Relaxed structures: Sn4Si4C5Ge3

One point defect at a time was put into Sn4Si4C5Ge3: Si-on-C antisite (site 3 of 5); Si vacancy (site 1 of 4). The perfect cell has 32 atoms. Its lattice was held, and the atoms relaxed.

Sn4Si4C5Ge3 (P1), relaxed in PBEsol:
32
Lattice="0 -7.1427 -0.0004 1.6463 3.571 -6.1846 10.314 1.786 6.0193" pbc="T T T"
C 1.669 -3.571 -5.683
C 1.669 0 -5.683
Si 2.411 -1.786 -4.969
Si 2.411 1.786 -4.969
C 4.32 -1.786 -4.506
C 4.32 1.786 -4.506
Ge 0.906 -1.789 -3.233
Ge 0.906 1.783 -3.232
Sn 7.239 0 -2.55
Sn 7.239 3.572 -2.55
Si 4.417 -1.785 -2.527
Si 4.417 1.786 -2.527
C 6.171 -1.786 -1.857
C 6.171 1.786 -1.857
Sn 0.924 -3.574 -1.478
Sn 0.924 -0.003 -1.478
Ge 3.451 -3.571 -1.359
Ge 3.451 0 -1.359
Si 10.052 -1.785 -0.226
Si 10.052 1.786 -0.226
Sn 6.326 -1.785 0.377
Sn 6.326 1.786 0.377
C 8.485 -1.785 0.892
C 8.485 1.786 0.892
Si 3.569 -3.571 1.033
Si 3.569 0 1.033
C 5.425 -3.571 1.398
C 5.425 0 1.398
Sn 8.825 -3.571 2.073
Sn 8.825 0 2.074
Ge 8.034 -3.57 4.519
Ge 8.034 0.001 4.52

A neutral Si-on-C antisite (site 3 of 5) in Sn4Si4C5Ge3 (P1), 32-atom cell, relaxed in PBEsol:
32
Lattice="0 -7.1427 -0.0004 1.6463 3.571 -6.1846 10.314 1.786 6.0193" pbc="T T T"
C 1.758 0.001 -5.859
Si 2.569 -1.602 -5.113
Si 2.585 1.603 -5.127
C 4.39 -1.721 -4.498
C 4.405 1.712 -4.502
Ge 1.08 -1.372 -3.226
Ge 1.087 1.369 -3.244
Sn 7.257 0.011 -2.595
Sn 7.223 3.56 -2.588
Si 4.435 -1.761 -2.529
Si 4.421 1.757 -2.537
C 6.189 -1.77 -1.856
C 6.169 1.769 -1.869
Sn 0.915 -3.577 -1.762
Ge 3.443 -3.573 -1.412
Ge 3.33 -0.002 -1.401
Sn 0.726 0.006 -0.933
Si 9.709 -1.782 -0.299
Si 10.11 1.787 -0.299
Sn 6.252 -1.778 0.389
Sn 6.361 1.779 0.35
C 8.531 1.782 0.821
Si 3.617 -3.59 1.013
C 8.329 -1.779 0.961
Si 3.562 0.022 1.001
Si 11.484 -1.788 1.27
C 5.448 -3.596 1.359
C 5.401 0.024 1.368
Sn 8.934 -3.595 2.022
Sn 8.933 0.026 2.036
Ge 8.07 -3.555 4.44
Ge 8.041 -0.013 4.445

A neutral Si vacancy (site 1 of 4) in Sn4Si4C5Ge3 (P1), 32-atom cell, relaxed in PBEsol:
31
Lattice="0 -7.1427 -0.0004 1.6463 3.571 -6.1846 10.314 1.786 6.0193" pbc="T T T"
C 1.571 -3.67 -5.657
C 1.571 0.096 -5.649
Si 2.283 1.786 -4.857
Ge 2.126 -1.786 -4.768
C 4.228 1.789 -4.451
C 4.285 -1.788 -4.395
Ge 0.88 -5.356 -2.98
Sn 7.19 0.012 -2.499
Si 4.342 1.786 -2.485
Sn 7.181 3.56 -2.537
Si 4.432 -1.788 -2.444
C 6.171 -1.787 -1.768
C 6.092 1.787 -1.787
Sn 0.799 -3.23 -1.519
Sn 0.79 -0.353 -1.534
Ge 3.335 -3.554 -1.32
Ge 3.327 -0.02 -1.335
Si 10.007 -1.837 -0.214
Si 10.009 1.834 -0.209
Sn 6.337 -1.77 0.474
Sn 6.318 1.775 0.468
C 8.52 -1.77 0.974
C 8.507 1.775 0.966
Si 3.493 -3.585 1.096
Si 3.472 0.015 1.081
C 5.367 -3.565 1.448
C 5.338 -0.002 1.425
Sn 8.845 -3.571 2.132
Sn 9.24 0.005 2.135
Ge 7.997 -0.007 4.426
Ge 7.986 -3.568 4.558
